Computed properties of Na2HgSiSeTe3 (Cm)

Na2HgSiSeTe3 was modelled from Ag2HgSiSeTe3 (Cm) by replacing Ag by Na.

Our DFT code relaxed the cell in PBEsol, with our DFT code's soft PAW datasets, plane waves to 420 eV, Gaussian smearing of 0.02 eV. A copy was also relaxed with the hybrid HSE06 (our DFT code) and the machine-learned potential PET-OMat-S.

Computing times, on virtual CPUs of a shared AMD EPYC server
Method | k-points | One run
PBEsol (our DFT code) | 5×5×5 | 71 s on 1 CPU
r2SCAN (our DFT code) | 5×5×5 | 62 s on 1 CPU
M06-HF (VASP) | 3×3×3 | not given
HSE06 (our DFT code) | 3×3×3 | 1.7 min on 1 CPU
PET-OMat-S | n/a | under 1 s on 1 CPU
One run is the wall time to compute the 8-atom cell from scratch, at fixed geometry with those k-points, plus any analysis of its bands, orbitals and charges, which differs between methods. Semilocal runs correct the energies, forces and stresses of HSE06 (our DFT code) for a coarse k-mesh, and a single run's time leaves them out.

The cell's proportions changed by 36% as it relaxed. Spin-orbit coupling is left out of the properties listed below, though the crystal holds Hg and Te. The HSE06 k-mesh is coarse, which can put its gap about 0.05 eV off.

Band gap (eV): PBEsol gives 0.12, HSE06 gives 0.95
Formation energy (eV/atom): PBEsol gives −0.440, HSE06 gives −0.567, PET-OMat-S gives −0.471
Volume per atom (Å³): PBEsol gives 29.94, HSE06 gives 31.29, PET-OMat-S gives 32.29
Bulk modulus (GPa): PBEsol gives 23, PET-OMat-S gives 19
Harmonic-mean electron mass (m_e): HSE06 gives 0.162
Shear modulus (GPa): PBEsol gives 8, PET-OMat-S gives 8

At 0 K, PBEsol finds no imaginary vibration at the zone centre.

The crystal is monoclinic (Cm). Its primitive cell in POSCAR format:
Na2HgSiSeTe3
1.0
4.088 -4.3097 0.5376
4.088 4.3097 0.5376
-3.2964 0 6.365
Si Se Na Te Hg
1 1 2 3 1
Direct
0.9664 0.9664 0.5345
0.8174 0.8174 0.7502
0.8239 0.311 0.9507
0.311 0.8239 0.9507
0.2752 0.2752 0.7831
0.138 0.6922 0.2986
0.6922 0.138 0.2986
0.4685 0.4685 0.5118